Relaxed structures: Ca4InSb

One point defect at a time was put into Ca4InSb: Ca vacancy; Sb-on-Ca antisite; In vacancy. The perfect cell has 24 atoms. Its lattice was held, and the atoms relaxed.

Ca4InSb (P4/mmm), relaxed in LDA (CP2K):
{"group": "P4/mmm", "cell": {"a": 5.21, "c": 7.352}, "sites": [["Ca", "4i", 0, 0.5, 0.2409], ["In", "1a", 0, 0, 0], ["Sb", "1d", 0.5, 0.5, 0.5]]}

A neutral Ca vacancy in Ca4InSb (P4/mmm), 24-atom cell, relaxed in r2SCAN (our DFT code):
23
Lattice="-5.345 5.345 -7.5245 -5.345 -5.345 7.5245 5.345 5.345 7.5245" pbc="T T T"
Ca -5.345 2.672 -1.825
Ca -2.671 5.365 -1.845
Ca -8.149 0.166 1.842
Ca -2.541 0.166 1.842
Ca -2.541 5.179 1.842
Ca -5.345 2.672 1.857
Ca 0 8.017 1.891
Sb -7.999 -2.673 3.768
Sb -2.691 -2.672 3.768
Sb -7.909 2.672 3.82
Sb -2.781 2.672 3.82
Ca 0 2.672 5.415
Ca -2.674 0.02 5.679
Ca -5.345 2.672 5.692
Ca -2.674 5.325 5.679
Ca 2.674 5.325 5.679
Ca -5.345 -2.672 5.885
In 0 0.003 7.515
In -5.345 0.084 7.492
In -5.345 5.261 7.492
In 0 5.342 7.515
Ca 0 2.672 9.336
Ca -2.804 -0.166 9.366

A neutral Ca vacancy in Ca4InSb (P4/mmm), 24-atom cell, relaxed in PBEsol (our DFT code):
23
Lattice="-5.2832 5.2832 -7.4507 -5.2832 -5.2832 7.4507 5.2832 5.2832 7.4507" pbc="T T T"
Ca -5.283 2.642 -1.816
Ca -2.636 5.301 -1.831
Ca -8.054 0.163 1.831
Ca -2.512 0.163 1.831
Ca -5.283 2.642 1.842
Ca -2.512 5.121 1.831
Ca 0 7.925 1.875
Sb -7.901 -2.642 3.726
Sb -2.666 -2.642 3.726
Sb -7.817 2.642 3.781
Sb -2.75 2.642 3.781
Ca 0 2.642 5.349
Ca -2.647 0.018 5.62
Ca -5.283 2.642 5.646
Ca -2.647 5.266 5.62
Ca 2.647 5.266 5.62
Ca -5.283 -2.642 5.816
In 0 0.006 7.441
In -5.283 0.075 7.423
In -5.283 5.209 7.423
In 0 5.277 7.441
Ca 0 2.642 9.246
Ca -2.771 -0.163 9.282

A neutral Ca vacancy in Ca4InSb (P4/mmm), 24-atom cell, relaxed in LDA (CP2K):
23
Lattice="-5.2099 5.2099 -7.3521 -5.2099 -5.2099 7.3521 5.2099 5.2099 7.3521" pbc="T T T"
Ca -5.21 2.605 -1.787
Ca -2.602 5.225 -1.801
Ca -7.954 0.166 1.799
Ca -2.465 0.166 1.799
Ca -5.21 2.605 1.81
Ca -2.466 5.044 1.799
Ca 0 7.815 1.849
Sb -7.788 -2.605 3.677
Sb -2.632 -2.605 3.677
Sb -7.707 2.605 3.732
Sb -2.713 2.605 3.732
Ca 0 2.605 5.276
Ca -2.608 0.015 5.551
Ca -5.21 2.605 5.58
Ca -2.608 5.195 5.551
Ca 2.608 5.195 5.551
Ca -5.21 -2.605 5.77
In 0 0.003 7.342
In -5.21 0.083 7.318
In -5.21 5.126 7.318
In 0 5.207 7.342
Ca 0 2.605 9.117
Ca -2.744 -0.166 9.151

A neutral Sb-on-Ca antisite in Ca4InSb (P4/mmm), 24-atom cell, relaxed in r2SCAN (our DFT code):
24
Lattice="-5.345 5.345 -7.5245 -5.345 -5.345 7.5245 5.345 5.345 7.5245" pbc="T T T"
Ca -5.345 2.672 -1.779
Ca -2.718 5.335 -1.804
In -5.345 0.038 0.021
In -5.345 5.307 0.021
Sb 0 2.672 1.335
Ca -8.21 0.355 1.879
Ca -2.48 0.355 1.879
Ca -5.345 2.672 1.947
Ca -2.48 4.99 1.879
Ca 0 8.017 1.979
Sb -7.734 2.672 4.04
Sb -2.956 2.673 4.04
Ca 0 2.672 5.098
Ca -5.345 -2.672 5.613
Ca -2.627 -0.01 5.721
Ca -2.627 5.355 5.721
Ca 2.627 5.355 5.721
Ca -5.345 2.672 5.977
In -5.345 -0.017 7.457
Ca 0 2.672 9.207
Ca -2.865 -0.355 9.403
Sb -2.671 2.672 11.266
Sb 2.671 2.672 11.266
In 0 0.017 14.981

A neutral Sb-on-Ca antisite in Ca4InSb (P4/mmm), 24-atom cell, relaxed in PBEsol (our DFT code):
24
Lattice="-5.2832 5.2832 -7.4507 -5.2832 -5.2832 7.4507 5.2832 5.2832 7.4507" pbc="T T T"
Ca -5.283 2.642 -1.776
Ca -2.681 5.273 -1.789
In -5.283 0.027 0.013
In -5.283 5.256 0.013
Sb 0 2.642 1.369
Ca -8.099 0.32 1.873
Ca -2.468 0.32 1.873
Ca -5.283 2.642 1.907
Ca -2.468 4.963 1.873
Ca 0 7.925 1.96
Sb -7.648 2.642 3.977
Sb -2.918 2.642 3.977
Ca 0 2.642 5.025
Ca -5.283 -2.642 5.566
Ca -2.602 -0.011 5.662
Ca -2.602 5.294 5.662
Ca 2.602 5.294 5.662
Ca -5.283 2.642 5.916
In -5.283 -0.023 7.402
Ca 0 2.642 9.116
Ca -2.816 -0.32 9.323
Sb -2.628 2.642 11.15
Sb 2.628 2.642 11.15
In 0 0.023 14.852

A neutral Sb-on-Ca antisite in Ca4InSb (P4/mmm), 24-atom cell, relaxed in LDA (CP2K):
24
Lattice="-5.2099 5.2099 -7.3521 -5.2099 -5.2099 7.3521 5.2099 5.2099 7.3521" pbc="T T T"
Ca -5.21 2.605 -1.753
Ca -2.646 5.2 -1.753
In -5.21 0.035 0.01
In -5.21 5.175 0.01
Sb 0 2.605 1.357
Ca -7.983 0.308 1.849
Ca -2.437 0.308 1.849
Ca -2.437 4.902 1.849
Ca -5.21 2.605 1.866
Ca 0 7.815 1.933
Sb -7.527 2.605 3.93
Sb -2.893 2.605 3.93
Ca 0 2.605 4.914
Ca -5.21 -2.605 5.497
Ca -2.564 -0.01 5.599
Ca -2.564 5.22 5.599
Ca 2.564 5.22 5.599
Ca -5.21 2.605 5.865
In -5.21 -0.017 7.307
Ca 0 2.605 8.966
Ca -2.773 -0.308 9.201
Sb -2.585 2.605 10.999
Sb 2.585 2.605 10.999
In 0 0.017 14.659

A neutral In vacancy in Ca4InSb (P4/mmm), 24-atom cell, relaxed in r2SCAN (our DFT code):
{"group": "I4/mmm", "cell": {"a": 10.69, "c": 15.049}, "sites": [["Ca", "16n", 0, 0.2462, 0.3799], ["Ca", "16n", 0, 0.2552, 0.1259], ["In", "2b", 0, 0, 0.5], ["In", "4c", 0, 0.5, 0], ["Sb", "8f", 0.25, 0.25, 0.25]]}

A neutral In vacancy in Ca4InSb (P4/mmm), 24-atom cell, relaxed in PBEsol (our DFT code):
{"group": "I4/mmm", "cell": {"a": 10.566, "c": 14.901}, "sites": [["Ca", "16n", 0, 0.2466, 0.3797], ["Ca", "16n", 0, 0.2553, 0.1257], ["In", "2b", 0, 0, 0.5], ["In", "4c", 0, 0.5, 0], ["Sb", "8f", 0.25, 0.25, 0.25]]}

A neutral In vacancy in Ca4InSb (P4/mmm), 24-atom cell, relaxed in LDA (CP2K):
{"group": "I4/mmm", "cell": {"a": 10.42, "c": 14.704}, "sites": [["Ca", "16n", 0, 0.2468, 0.3802], ["Ca", "16n", 0, 0.2553, 0.1251], ["In", "2b", 0, 0, 0.5], ["In", "4c", 0, 0.5, 0], ["Sb", "8f", 0.25, 0.25, 0.25]]}
